Relaxed structures from a DFT study of interstitial As in BP (F-43m)

They can include metastable forms, forms that only their symmetry keeps from distorting, and reference structures, such as a clean host or a free molecule. Many lattices were held, and may come from another functional.

A supercell with the defect (1 As, 32 B and 32 P atoms, charge -1), relaxed in r2SCAN:
65
Lattice="0 9.0641 0 -9.0641 0 0 0 0 9.0641" pbc="T T T"
B -4.479 0.021 0.019
B -2.329 2.358 0.016
B -2.288 6.787 0.009
B -6.572 6.668 0.099
B -0.326 0.148 0.166
P -7.936 1.088 1.091
P -5.677 3.4 1.128
P -1.122 3.41 1.136
P -7.922 5.691 1.108
P -3.404 5.654 1.145
P -3.39 1.161 1.157
P -5.565 7.905 1.221
P -1.224 7.935 1.2
B -2.297 0.006 2.317
B -9.045 2.259 2.255
B -4.55 2.269 2.273
B -6.81 4.541 2.261
B -2.256 4.529 2.263
B -4.484 6.789 2.325
B -0.001 6.816 2.254
B -6.793 9.042 2.267
P -5.683 1.133 3.399
P -1.114 1.132 3.402
P -7.931 3.394 3.394
P -3.398 3.398 3.398
P -5.667 5.667 3.406
P -1.13 5.666 3.385
P -7.93 7.931 3.399
P -3.404 7.943 3.402
B -4.51 0.006 4.493
B -6.815 2.261 4.539
B -2.25 2.266 4.526
B -9.055 4.53 4.523
B -4.542 4.527 4.53
B -6.797 6.81 4.541
B -2.317 6.786 4.47
B -0.001 9.041 4.535
P -3.408 1.157 5.645
P -3.393 5.649 5.649
P -5.575 7.925 5.607
P -1.232 7.895 5.571
P -7.917 1.083 5.716
P -5.674 3.407 5.659
P -1.122 3.395 5.669
P -7.938 5.667 5.669
B -6.48 0.096 6.692
B -0.228 6.618 6.657
B -2.31 0.019 6.781
B -0.007 2.261 6.824
B -4.477 2.351 6.782
B -6.801 4.538 6.802
B -2.285 4.508 6.798
B -4.503 6.782 6.784
As -8.84 8.269 7.573
P -5.533 1.233 7.906
P -7.929 3.402 7.93
P -3.405 3.442 7.931
P -5.607 5.616 7.924
P -1.191 5.609 7.928
P -3.397 7.936 7.93
P -1.266 1.242 7.966
P -6.913 8.285 8.331
B -6.789 2.262 9.039
B -9.059 4.542 9.054
B -4.52 4.516 9.062

A supercell with the defect (1 As, 108 B and 108 P atoms, charge -1), relaxed in r2SCAN:
217
Lattice="0 13.5962 0 -13.5962 0 0 0 0 13.5962" pbc="T T T"
B -8.995 0.016 0.016
B -4.544 0.008 0.008
B -6.783 2.287 0.004
B -2.362 2.356 0.02
B -9.06 4.537 0
B -0.001 4.531 0.002
B -4.553 4.564 0.002
B -11.331 6.8 0
B -6.792 6.789 0.001
B -2.267 6.799 -0.001
B -9.01 9.021 0
B -4.545 9.05 0.003
B -6.786 11.325 0.006
B -2.312 11.316 0.009
B -11.074 11.192 0.102
B -0.342 0.144 0.173
P -12.471 1.084 1.09
P -7.897 1.145 1.15
P -10.2 3.392 1.128
P -5.665 3.416 1.141
P -1.143 3.407 1.138
P -12.464 5.664 1.134
P -7.935 5.668 1.137
P -3.398 5.67 1.137
P -10.193 7.932 1.13
P -5.667 7.92 1.139
P -1.13 7.937 1.131
P -12.453 10.227 1.102
P -7.906 10.184 1.147
P -3.425 10.186 1.142
P -5.665 12.464 1.144
P -3.431 1.15 1.153
P -10.074 12.436 1.227
P -1.25 12.464 1.209
B -6.782 0.005 2.287
B -2.337 0.001 2.327
B -13.591 2.257 2.254
B -9.063 2.264 2.266
B -4.547 2.278 2.283
B -11.331 4.528 2.265
B -6.805 4.537 2.271
B -2.264 4.539 2.272
B -13.595 6.802 2.265
B -9.068 6.799 2.269
B -4.529 6.797 2.269
B -11.332 9.078 2.256
B -6.788 9.053 2.274
B -2.268 9.065 2.264
B -8.978 11.317 2.34
B -4.544 11.328 2.281
B -0.007 11.351 2.252
B -11.319 13.571 2.263
P -10.201 1.127 3.395
P -5.666 1.14 3.418
P -1.139 1.131 3.4
P -12.47 3.393 3.394
P -7.936 3.4 3.402
P -3.397 3.403 3.404
P -10.201 5.662 3.399
P -5.666 5.665 3.402
P -1.132 5.668 3.402
P -12.459 7.936 3.395
P -7.934 7.928 3.403
P -3.398 7.929 3.4
P -10.187 10.198 3.406
P -5.668 10.192 3.41
P -1.131 10.202 3.391
P -12.463 12.463 3.397
P -7.893 12.463 3.439
P -3.437 12.465 3.435
B -9.061 0 4.536
B -0.001 0 4.531
B -11.332 2.264 4.529
B -6.805 2.27 4.538
B -2.263 2.267 4.535
B -13.594 4.531 4.531
B -9.068 4.532 4.533
B -4.532 4.533 4.534
B -11.332 6.799 4.531
B -6.799 6.797 4.533
B -2.265 6.797 4.531
B -9.067 9.059 4.537
B -4.53 9.061 4.533
B 0 9.066 4.528
B -11.331 11.329 4.532
B -2.269 11.332 4.533
B -4.547 0.002 4.556
B -6.784 11.331 4.554
P -12.464 1.131 5.666
P -7.936 1.135 5.666
P -3.397 1.135 5.668
P -10.202 3.397 5.665
P -5.666 3.4 5.666
P -1.13 3.397 5.668
P -12.464 5.662 5.664
P -7.934 5.664 5.665
P -3.398 5.664 5.666
P -10.199 7.929 5.668
P -5.666 7.929 5.665
P -1.133 7.928 5.66
P -12.464 10.195 5.665
P -7.934 10.195 5.668
P -3.399 10.194 5.662
P -10.199 12.463 5.666
P -5.668 12.463 5.668
P -1.133 12.463 5.666
B -11.33 -0.001 6.801
B -6.788 0.002 6.781
B -13.594 2.263 6.804
B -9.068 2.267 6.798
B -4.527 2.269 6.795
B -11.334 4.529 6.8
B -6.799 4.533 6.797
B -2.263 4.531 6.797
B -9.067 6.797 6.797
B -4.533 6.796 6.796
B 0 6.794 6.794
B -11.332 9.064 6.8
B -6.803 9.061 6.796
B -2.266 9.056 6.79
B -9.063 11.332 6.798
B -4.549 11.329 6.776
B 0 11.327 6.798
B -2.268 13.595 6.797
P -10.194 1.131 7.935
P -5.667 1.139 7.917
P -1.128 1.124 7.94
P -12.457 3.389 7.942
P -7.935 3.402 7.928
P -3.395 3.398 7.931
P -10.2 5.666 7.929
P -5.666 5.664 7.93
P -1.131 5.66 7.931
P -12.469 7.927 7.928
P -7.935 7.928 7.929
P -3.399 7.926 7.927
P -10.2 10.198 7.938
P -5.666 10.191 7.92
P -1.146 10.192 7.919
P -12.464 12.46 7.934
P -7.901 12.466 7.902
P -3.44 12.46 7.891
B -9.003 0.002 9.013
B -4.547 0.003 9.046
B -6.788 11.327 9.05
B -2.355 11.309 8.985
B -11.334 2.251 9.082
B -6.785 2.277 9.051
B -2.266 2.262 9.067
B -9.067 4.538 9.06
B -4.527 4.534 9.061
B 0 4.526 9.067
B -11.333 6.798 9.063
B -6.803 6.795 9.061
B -2.265 6.794 9.06
B -9.062 9.063 9.064
B -4.546 9.05 9.054
B -0.002 9.061 9.06
B -11.325 11.345 9.077
B -0.008 13.566 9.072
P -1.258 12.422 10.095
P -10.085 12.455 10.133
P -3.431 1.142 10.185
P -7.904 1.151 10.183
P -10.189 3.405 10.196
P -5.667 3.414 10.192
P -1.13 3.389 10.207
P -12.464 5.663 10.197
P -7.934 5.669 10.195
P -3.398 5.663 10.196
P -10.201 7.934 10.197
P -5.666 7.917 10.192
P -1.143 7.926 10.198
P -12.476 10.199 10.206
P -7.905 10.183 10.188
P -3.429 10.18 10.184
P -5.666 12.463 10.188
P -12.447 1.072 10.257
B -10.99 0.098 11.222
B -0.265 11.133 11.181
B -6.786 0.007 11.324
B -2.326 0.011 11.316
B -4.546 2.285 11.328
B -8.972 2.354 11.315
B -11.33 4.531 11.33
B -2.27 4.534 11.332
B -6.779 4.562 11.329
B -9.064 6.798 11.331
B -4.542 6.784 11.328
B -0.001 6.798 11.329
B -6.786 9.049 11.327
B -2.331 9.012 11.329
B -11.327 9.069 11.34
B -9.014 11.312 11.318
B -4.545 11.324 11.324
B -0.012 2.254 11.362
As -13.391 12.767 12.124
P -10.045 1.236 12.437
P -5.665 1.143 12.464
P -1.282 1.239 12.5
P -12.463 3.396 12.465
P -7.886 3.446 12.463
P -3.447 3.447 12.467
P -10.199 5.665 12.464
P -5.668 5.679 12.464
P -1.133 5.664 12.464
P -12.464 7.934 12.462
P -7.906 7.907 12.465
P -3.431 7.902 12.462
P -10.108 10.132 12.458
P -1.228 10.122 12.458
P -5.666 10.188 12.464
P -7.904 12.463 12.464
P -3.427 12.463 12.463
P -11.448 12.796 12.842
B -11.315 2.257 13.569
B -0.004 9.074 13.58

A supercell with the defect (1 As, 32 B and 32 P atoms, charge -1), relaxed in HSE06 with r2SCAN's correction to the forces for the k-mesh:
65
Lattice="0 9.0329 0 -9.0329 0 0 0 0 9.0329" pbc="T T T"
B -4.468 0.016 0.02
B -2.326 2.349 0.019
B -4.507 4.498 -0.001
B -2.281 6.761 0.009
B -6.55 6.645 0.101
B -0.329 0.146 0.166
P -7.911 1.077 1.088
P -5.662 3.382 1.127
P -1.121 3.392 1.135
P -3.396 5.628 1.144
P -7.898 5.667 1.108
P -3.382 1.15 1.157
P -5.546 7.87 1.225
P -1.226 7.9 1.2
B -9.014 2.246 2.246
B -0.002 6.788 2.247
B -2.291 0.003 2.31
B -4.537 2.257 2.266
B -6.789 4.522 2.254
B -2.25 4.509 2.256
B -4.467 6.759 2.319
B -6.771 9.006 2.259
P -5.669 1.123 3.392
P -1.113 1.121 3.393
P -7.908 3.375 3.385
P -3.391 3.379 3.39
P -5.652 5.64 3.398
P -1.13 5.64 3.376
P -7.907 7.897 3.391
P -3.397 7.91 3.394
B -4.497 0.003 4.478
B -6.796 2.247 4.527
B -2.243 2.255 4.511
B -9.026 4.51 4.508
B -4.529 4.507 4.516
B -6.775 6.782 4.526
B -2.313 6.756 4.453
B -0.002 9.005 4.522
P -3.401 1.147 5.629
P -5.66 3.388 5.643
P -3.385 5.623 5.633
P -5.56 7.89 5.591
P -1.236 7.86 5.551
P -7.896 1.07 5.703
P -1.122 3.377 5.653
P -7.915 5.641 5.651
B -0.231 6.592 6.631
B -6.457 0.094 6.671
B -2.302 0.014 6.758
B -0.009 2.248 6.802
B -4.46 2.341 6.758
B -6.78 4.519 6.78
B -2.277 4.489 6.775
B -4.488 6.755 6.762
As -8.818 8.24 7.544
P -5.514 1.225 7.881
P -1.27 1.234 7.942
P -7.906 3.384 7.906
P -3.398 3.427 7.906
P -5.592 5.592 7.899
P -1.191 5.583 7.905
P -3.39 7.902 7.906
P -6.898 8.259 8.31
B -6.766 2.249 9.008
B -9.028 4.524 9.023

A supercell with the defect (1 As, 32 B and 32 P atoms, charge -1), relaxed in PBEsol with r2SCAN's correction to the forces for the k-mesh:
65
Lattice="0 9.0421 0 -9.0421 0 0 0 0 9.0421" pbc="T T T"
B -4.478 0.014 0.019
B -2.328 2.35 0.021
B -4.513 4.503 0.001
B -2.284 6.768 0.008
B -6.567 6.645 0.108
B -0.318 0.148 0.168
P -7.913 1.079 1.091
P -5.668 3.387 1.129
P -1.122 3.392 1.137
P -3.398 5.632 1.146
P -7.912 5.667 1.114
P -3.387 1.15 1.157
P -5.55 7.878 1.234
P -1.223 7.904 1.199
B -9.022 2.248 2.249
B -2.292 0.003 2.309
B -4.541 2.26 2.268
B -6.796 4.526 2.256
B -2.252 4.511 2.259
B -4.469 6.761 2.325
B -0.004 6.793 2.251
B -6.776 9.016 2.264
P -5.675 1.125 3.397
P -1.114 1.123 3.394
P -7.916 3.379 3.388
P -3.394 3.382 3.393
P -5.659 5.644 3.402
P -1.133 5.644 3.38
P -7.915 7.904 3.394
P -3.4 7.919 3.399
B -4.502 0.005 4.485
B -6.801 2.254 4.528
B -2.245 2.257 4.514
B -9.035 4.514 4.511
B -4.533 4.511 4.52
B -6.782 6.789 4.529
B -2.317 6.759 4.457
B -0.004 9.016 4.524
P -3.403 1.148 5.635
P -5.667 3.392 5.647
P -3.392 5.629 5.641
P -5.571 7.896 5.597
P -1.238 7.869 5.554
P -7.908 1.078 5.701
P -1.124 3.382 5.657
P -7.92 5.643 5.654
B -0.226 6.592 6.634
B -6.48 0.097 6.675
B -2.3 0.013 6.766
B -4.463 2.345 6.76
B -0.01 2.252 6.807
B -6.787 4.522 6.786
B -2.28 4.496 6.78
B -4.498 6.763 6.771
As -8.817 8.256 7.536
P -5.523 1.233 7.89
P -1.269 1.237 7.948
P -7.915 3.387 7.914
P -3.401 3.43 7.915
P -5.602 5.597 7.907
P -1.191 5.59 7.916
P -3.395 7.911 7.914
P -6.884 8.274 8.338
B -6.772 2.255 9.018
B -9.039 4.526 9.034
